Relaxed structures: NiSi

In NiSi, every Ni atom was replaced by Ir or Pt. Each began in the structure of NiSi, and the atoms and the lattice relaxed within its symmetry.

IrSi (Pnma), relaxed in PBEsol (Quantum ESPRESSO):
{"group": "Pnma", "cell": {"a": 5.539, "b": 3.211, "c": 6.286}, "sites": [["Ir", "4c", 0.0035, 0.25, 0.7957], ["Si", "4c", 0.1825, 0.25, 0.4385]]}

IrSi (Pnma), held on the lattice of NiSi, relaxed in PBEsol (Quantum ESPRESSO):
{"group": "Pnma", "cell": {"a": 5.114, "b": 3.354, "c": 5.506}, "sites": [["Ir", "4c", 0.0174, 0.25, 0.8099], ["Si", "4c", 0.1661, 0.25, 0.4158]]}
